Relaxed structures: Cd6HgS3Te4

One point defect at a time was put into Cd6HgS3Te4: Cd vacancy (site 1 of 6); Cd vacancy (site 4 of 6); Te vacancy (site 2 of 4). The perfect cell has 42 atoms. Its lattice was held, and the atoms relaxed.

Cd6HgS3Te4 (R3m), relaxed in PBEsol:
{"group": "R3m", "cell": {"a": 4.387, "c": 75.431}, "sites": [["Cd", "3a", 0, 0, 0.2802], ["Cd", "3a", 0, 0, 0.4257], ["Cd", "3a", 0, 0, 0.5716], ["Cd", "3a", 0, 0, 0.7168], ["Cd", "3a", 0, 0, 0.8628], ["Cd", "3a", 0, 0, 0.9984], ["Hg", "3a", 0, 0, 0.1438], ["S", "3a", 0, 0, 0.2469], ["S", "3a", 0, 0, 0.3924], ["S", "3a", 0, 0, 0.538], ["Te", "3a", 0, 0, 0.107], ["Te", "3a", 0, 0, 0.6796], ["Te", "3a", 0, 0, 0.8253], ["Te", "3a", 0, 0, 0.9615]]}

A neutral Cd vacancy (site 1 of 6) in Cd6HgS3Te4 (R3m), 42-atom cell, spin-polarized, relaxed in PBEsol:
41
Lattice="-6.5806 3.7993 0 6.5806 3.7993 0 -2.1935 -1.2664 -25.1435" pbc="T T T"
Cd -4.387 2.533 -25.097
Cd 0 2.533 -25.097
Te -0.302 -0.175 -24.322
Te 2.497 3.625 -24.323
Te -2.193 4.149 -24.323
Cd 0.003 0.002 -21.543
Cd -2.193 3.797 -21.543
Cd 2.192 3.801 -21.543
S -2.193 1.286 -20.775
S 2.178 1.257 -20.775
S 0.018 5.056 -20.775
Cd -2.193 1.285 -18.28
Cd 2.179 1.258 -18.279
Cd 0.016 5.057 -18.28
Te -4.387 2.533 -17.103
Te 0.001 2.533 -17.103
Te 4.388 2.534 -17.147
Hg 4.388 2.534 -14.38
Hg -4.387 2.534 -14.327
Hg 0.001 2.532 -14.327
Te -0.01 -0.006 -13.176
Te -2.193 3.811 -13.18
Te 2.204 3.794 -13.18
Cd -0.002 -0.001 -10.322
Cd -2.194 3.801 -10.327
Cd 2.195 3.798 -10.327
S -2.196 1.269 -9.661
S 2.193 1.266 -9.661
S 0.001 5.063 -9.661
Cd -2.196 1.268 -7.098
Cd 2.194 1.267 -7.098
Cd 0 5.063 -7.098
S -4.393 2.535 -6.439
S -0.001 2.527 -6.439
S 4.391 2.535 -6.441
Cd -0.001 2.406 -3.895
Cd -4.497 2.595 -3.895
Cd 4.495 2.595 -3.897
Te -2.195 3.799 -2.826
Te 2.193 3.799 -2.826
Te -0.002 -0.001 -2.538

A neutral Cd vacancy (site 1 of 6) in Cd6HgS3Te4 (R3m), 42-atom cell, spin-polarized, relaxed in r2SCAN:
41
Lattice="-6.6486 3.8386 0 6.6486 3.8386 0 -2.2162 -1.2795 -25.3639" pbc="T T T"
Cd -4.432 2.559 -25.341
Cd 0 2.559 -25.341
Te -0.258 -0.149 -24.506
Te 2.475 3.69 -24.506
Te -2.216 4.137 -24.506
Cd 0.008 0.004 -21.703
Cd -2.216 3.831 -21.703
Cd 2.209 3.843 -21.703
S -2.216 1.294 -20.931
S 2.204 1.273 -20.931
S 0.013 5.111 -20.931
Cd -2.216 1.295 -18.416
Cd 2.203 1.272 -18.416
Cd 0.014 5.11 -18.416
Te 4.433 2.559 -17.283
Te -4.432 2.559 -17.244
Te 0 2.559 -17.244
Hg 4.432 2.559 -14.494
Hg -4.433 2.559 -14.444
Hg 0 2.558 -14.444
Te -0.01 -0.006 -13.291
Te -2.217 3.849 -13.293
Te 2.225 3.833 -13.293
Cd -0.002 -0.001 -10.411
Cd -2.216 3.84 -10.414
Cd 2.218 3.838 -10.414
S -2.217 1.282 -9.755
S 2.216 1.279 -9.755
S 0.001 5.116 -9.755
Cd -2.217 1.28 -7.172
Cd 2.216 1.279 -7.172
Cd 0 5.117 -7.172
S -4.435 2.56 -6.522
S 0 2.556 -6.522
S 4.435 2.56 -6.524
Cd 0 2.443 -3.954
Cd -4.533 2.617 -3.954
Cd 4.533 2.617 -3.955
Te -2.216 3.839 -2.876
Te 2.216 3.838 -2.876
Te -0.001 0 -2.638

A neutral Cd vacancy (site 4 of 6) in Cd6HgS3Te4 (R3m), 42-atom cell, relaxed in PBEsol:
41
Lattice="-6.5806 3.7993 0 6.5806 3.7993 0 -2.1935 -1.2664 -25.1435" pbc="T T T"
Te -0.002 0.001 -24.163
Te 2.194 3.797 -24.163
Te -2.19 3.801 -24.149
Cd 0.001 0.002 -21.335
Cd -2.191 3.801 -21.317
Cd 2.195 3.8 -21.335
S -2.192 1.262 -20.639
S 2.19 1.27 -20.639
S 0.007 5.07 -20.639
Cd -2.192 1.251 -18.107
Cd 2.181 1.275 -18.107
Cd 0.016 5.075 -18.107
Te -4.366 2.545 -16.969
Te -0.019 2.545 -16.97
Te -2.192 6.31 -16.97
Hg -4.222 2.628 -14.146
Hg -0.166 2.629 -14.147
Hg -2.193 6.14 -14.147
Te 0 0 -13.198
Te 2.194 3.799 -13.198
Te -2.194 3.799 -12.67
Cd 0 -0.001 -10.256
Cd 2.193 3.799 -10.256
S -2.194 1.164 -9.856
S 2.105 1.317 -9.856
S 0.087 5.116 -9.856
Cd -2.195 1.3 -7.383
Cd -4.359 5.048 -7.383
Cd -0.031 5.048 -7.384
S -4.387 2.533 -6.599
S -0.002 2.532 -6.599
S 4.386 2.531 -6.599
Cd -4.383 2.535 -4.125
Cd -0.006 2.535 -4.125
Cd -2.195 6.326 -4.125
Te -0.001 -0.001 -2.943
Te -2.194 3.799 -2.929
Te 2.192 3.799 -2.943
Cd -6.581 3.796 -0.161
Cd 2.191 3.801 -0.161
Cd -2.19 3.801 -0.147

A neutral Cd vacancy (site 4 of 6) in Cd6HgS3Te4 (R3m), 42-atom cell, relaxed in r2SCAN:
41
Lattice="-6.6486 3.8386 0 6.6486 3.8386 0 -2.2162 -1.2795 -25.3639" pbc="T T T"
Te -0.003 0.001 -24.375
Te -2.213 3.84 -24.365
Te 2.216 3.835 -24.375
Cd -0.001 0.001 -21.527
Cd -2.215 3.839 -21.514
Cd 2.216 3.838 -21.527
S -2.217 1.275 -20.833
S 2.212 1.281 -20.833
S 0.005 5.121 -20.833
Cd -2.216 1.268 -18.282
Cd 2.206 1.285 -18.282
Cd 0.01 5.124 -18.282
Te -4.418 2.568 -17.151
Te -0.015 2.568 -17.152
Te -2.216 6.381 -17.152
Hg -4.287 2.643 -14.301
Hg -0.147 2.643 -14.301
Hg -2.217 6.228 -14.301
Te -0.001 0 -13.322
Te 2.216 3.838 -13.322
Te -2.217 3.838 -12.881
Cd 0.001 0 -10.323
Cd 2.217 3.839 -10.323
S -2.216 1.147 -9.905
S 2.102 1.346 -9.905
S 0.115 5.184 -9.905
Cd -2.216 1.321 -7.421
Cd -4.396 5.098 -7.421
Cd -0.035 5.098 -7.421
S -4.429 2.561 -6.633
S -0.002 2.561 -6.633
S -2.216 6.395 -6.633
Cd -4.426 2.562 -4.141
Cd -0.006 2.562 -4.142
Cd -2.217 6.391 -4.142
Te 0 -0.001 -2.959
Te 2.216 3.839 -2.959
Te -2.216 3.839 -2.944
Cd -6.649 3.836 -0.154
Cd 2.213 3.84 -0.154
Cd -2.214 3.84 -0.139

A neutral Te vacancy (site 2 of 4) in Cd6HgS3Te4 (R3m), 42-atom cell, relaxed in PBEsol:
41
Lattice="-6.5806 3.7993 0 6.5806 3.7993 0 -2.1935 -1.2664 -25.1435" pbc="T T T"
Te 0.001 0.001 -24.142
Te -2.191 3.801 -24.135
Te 2.195 3.8 -24.142
Cd 0.002 0.001 -21.3
Cd -2.191 3.801 -21.291
Cd 2.195 3.801 -21.3
S -2.191 1.26 -20.617
S 2.189 1.272 -20.617
S 0.008 5.07 -20.615
Cd -2.184 1.308 -18.076
Cd -0.04 5.042 -18.074
Cd -4.346 5.053 -18.076
Te -4.387 2.533 -16.943
Te 0.007 2.532 -16.922
Te 4.39 2.54 -16.922
Hg -3.781 2.883 -14.109
Hg -0.675 2.921 -14.094
Hg -2.195 5.553 -14.094
Te -0.012 0.009 -13.422
Te 2.195 3.785 -13.422
Cd 0.003 0.002 -10.647
Cd 2.197 3.801 -10.647
Cd -2.19 3.801 -10.089
S -2.191 1.278 -9.824
S -4.376 5.062 -9.824
S -0.005 5.063 -9.825
Cd -2.192 1.24 -7.264
Cd 2.172 1.281 -7.264
Cd 0.026 5.081 -7.264
S -4.377 2.539 -6.587
S -0.006 2.539 -6.587
S -2.192 6.324 -6.587
Cd -4.385 2.534 -4.045
Cd 0 2.534 -4.046
Cd -2.192 6.332 -4.046
Te 0.001 0 -2.928
Te -2.192 3.8 -2.925
Te 2.194 3.8 -2.928
Cd -6.579 3.799 -0.114
Cd -2.19 3.801 -0.111
Cd 2.194 3.801 -0.114

A neutral Te vacancy (site 2 of 4) in Cd6HgS3Te4 (R3m), 42-atom cell, relaxed in r2SCAN:
41
Lattice="-6.6486 3.8386 0 6.6486 3.8386 0 -2.2162 -1.2795 -25.3639" pbc="T T T"
Te 0.002 0.002 -24.36
Te -2.212 3.841 -24.352
Te 2.219 3.839 -24.36
Cd 0.001 0.001 -21.488
Cd -2.215 3.84 -21.479
Cd 2.218 3.839 -21.488
S -2.214 1.273 -20.803
S 2.211 1.284 -20.803
S 0.008 5.123 -20.803
Cd -2.208 1.314 -18.235
Cd -4.399 5.108 -18.235
Cd -0.04 5.095 -18.235
Te -4.432 2.559 -17.111
Te 0 2.559 -17.091
Te 4.433 2.559 -17.091
Hg -3.841 2.9 -14.249
Hg -0.693 2.948 -14.229
Hg -2.226 5.603 -14.229
Te -0.014 0.005 -13.518
Te 2.214 3.824 -13.518
Cd -6.64 3.843 -10.734
Cd 2.224 3.844 -10.734
Cd -2.209 3.843 -10.16
S -2.21 1.3 -9.899
S -4.411 5.113 -9.899
S -0.007 5.114 -9.899
Cd -2.211 1.251 -7.321
Cd 2.194 1.298 -7.321
Cd 0.033 5.137 -7.32
S -4.417 2.568 -6.644
S -0.005 2.568 -6.644
S -2.211 6.389 -6.644
Cd -4.427 2.562 -4.075
Cd 0.002 2.562 -4.076
Cd -2.213 6.398 -4.076
Te 0.004 0.002 -2.961
Te -2.212 3.841 -2.955
Te 2.219 3.841 -2.961
Cd -6.646 3.839 -0.11
Cd -2.212 3.841 -0.106
Cd 2.218 3.841 -0.11
